Sc8Au6ZnIn (C2/m)

This crystal was modelled from Sc4Au3In (R-3m) by replacing 50% of the In by Sn in an ordered pattern, then replacing Sn by Zn.

We optimised the atoms and lattice with plane-wave r2SCAN in VASP, keeping the symmetry. For comparison we relaxed it with PBEsol (VASP) and the machine-learned potential PET-OMAD-S.

Computing times, on virtual CPUs of a shared Intel Xeon server
Method | k-points | One run
r2SCAN (VASP) | 7×4×7 | 9.4 min on 16 CPUs
PBEsol (VASP) | 7×4×7 | 4.3 min on 12 CPUs
PET-OMAD-S | n/a | under 1 s on 1 CPU
One run is the wall time to compute the 16-atom cell from scratch, at fixed geometry with those k-points, plus any analysis of its bands, orbitals and charges, which differs between methods.

The density of states is a broadened average over interpolated bands, and can be 20% or more from the value at the Fermi level itself.

Property | Method and value
Formation energy (eV/atom) | r2SCAN gives −0.784, PBEsol gives −0.732, PET-OMAD-S gives −0.740
Volume per atom (Å³) | r2SCAN gives 19.70, PBEsol gives 19.16, PET-OMAD-S gives 19.10
Bulk modulus (GPa) | PET-OMAD-S gives 100
Density of states within 0.4 eV of E_F (states/eV per atom) | r2SCAN gives 0.70, PBEsol gives 0.84

It has no band gap in r2SCAN, and the states at the Fermi level are mainly Sc d.

At 0 K, PET-OMAD-S finds no imaginary vibration in a supercell of 32 atoms.

The crystal is monoclinic (C2/m). Its primitive cell in fractional coordinates:
a, b, c = 4.795, 8.341, 8.35 Å; α, β, γ = 99.38°, 106.69°, 90°
Sc 0.1831 0.0683 0.3663
Sc 0.6811 0.5518 0.3621
Sc 0.3169 0.4317 0.6337
Sc 0.8189 0.9482 0.6379
Sc 0.5605 0.1851 0.1211
Sc 0.057 0.6868 0.114
Sc 0.9395 0.3149 0.8789
Sc 0.443 0.8132 0.886
Zn 0.75 0.25 0.5
In 0.25 0.75 0.5
Au 0.9994 0.9994 0.9988
Au 0.5006 0.5006 0.0012
Au 0.3639 0.1229 0.7279
Au 0.8615 0.6197 0.723
Au 0.1361 0.3771 0.2721
Au 0.6385 0.8803 0.277